HfSn3S5Se3 (Pm)

HfSn3S5Se3 was modelled from TiSn3S5Se3 (Pm; itself made from SnS2 by substitution) by replacing Ti by Hf.

Structure relaxed by PBE+D3(BJ) in the program VASP. Also run on that structure: the hybrid r2SCANh (VASP). Relaxed separately: the machine-learned potential MACE-MPA-0+D3(BJ).

Computing times, on virtual CPUs of a shared server
Method | k-points | One run
PBE+D3(BJ) (VASP) | 4×7×2 | 5.1 min on 1 CPU
r2SCAN (VASP) | 4×7×2 | 6.5 min on 1 CPU
r2SCANh (VASP) | 2×4×1 | 9 min on 2 CPUs
MACE-MPA-0+D3(BJ) | n/a | under 1 s on 1 CPU
One run is the wall time to compute the 12-atom cell from scratch, at fixed geometry with those k-points, plus any analysis of its bands, orbitals and charges, which differs between methods.

The r2SCANh k-mesh misses a band edge, which was reached by a step of 0.18 eV along the PBE+D3(BJ) bands. The formation energy's elemental references include the S8 molecule.

data_HfSn3S5Se3
_symmetry_space_group_name_H-M 'Pm'
_symmetry_Int_Tables_number 6
_cell_length_a 6.474
_cell_length_b 3.701
_cell_length_c 11.84
_cell_angle_alpha 90
_cell_angle_beta 91.22
_cell_angle_gamma 90
loop_
_atom_site_label
_atom_site_fract_x
_atom_site_fract_y
_atom_site_fract_z
S1 0.1695 0.5 0.1251
S2 0.8368 0.5 0.3755
S3 0.1585 0.5 0.6167
S4 0.8251 0.5 0.8773
S5 0.3387 0 0.3759
Hf1 0.0097 0 0.4896
Se1 0.6664 0 0.1378
Se2 0.6822 0 0.6348
Se3 0.3211 0 0.8622
Sn1 0.9963 0 0.002
Sn2 0.4954 0.5 0.9995
Sn3 0.5004 0.5 0.5036

Band gap (eV): PBE+D3(BJ) gives 0.00, r2SCANh gives 0.54
Formation energy (eV/atom): PBE+D3(BJ) gives −0.715, MACE-MPA-0+D3(BJ) gives −0.758
Volume per atom (Å³): PBE+D3(BJ) gives 23.63, MACE-MPA-0+D3(BJ) gives 23.15
Bulk modulus (GPa): MACE-MPA-0+D3(BJ) gives 37

It has no band gap in PBE+D3(BJ).

At 0 K, MACE-MPA-0+D3(BJ) finds no imaginary vibration in a supercell of 48 atoms.